Relaxed structures: Sr2Cu2CoO2S2

In Sr2Cu2CoO2S2, every Sr atom was replaced by Ca or Pb. Each began in the structure of Sr2Cu2CoO2S2, and the atoms and the lattice relaxed within its symmetry.

Sr2Cu2CoO2S2 (I4/mmm), spin-polarized, relaxed in PBEsol (VASP):
{"group": "I4/mmm", "cell": {"a": 3.797, "c": 18.671}, "sites": [["Co", "2a", 0, 0, 0], ["Cu", "4d", 0, 0.5, 0.25], ["O", "4c", 0, 0.5, 0], ["S", "4e", 0, 0, 0.1738], ["Sr", "4e", 0, 0, 0.4062]]}

Ca2Cu2CoO2S2 (I4/mmm), held on the lattice of Sr2Cu2CoO2S2, spin-polarized, relaxed in PBEsol (VASP):
{"group": "I4/mmm", "cell": {"a": 3.797, "c": 18.671}, "sites": [["Ca", "4e", 0, 0, 0.4124], ["Co", "2a", 0, 0, 0], ["Cu", "4d", 0, 0.5, 0.25], ["O", "4c", 0, 0.5, 0], ["S", "4e", 0, 0, 0.17]]}
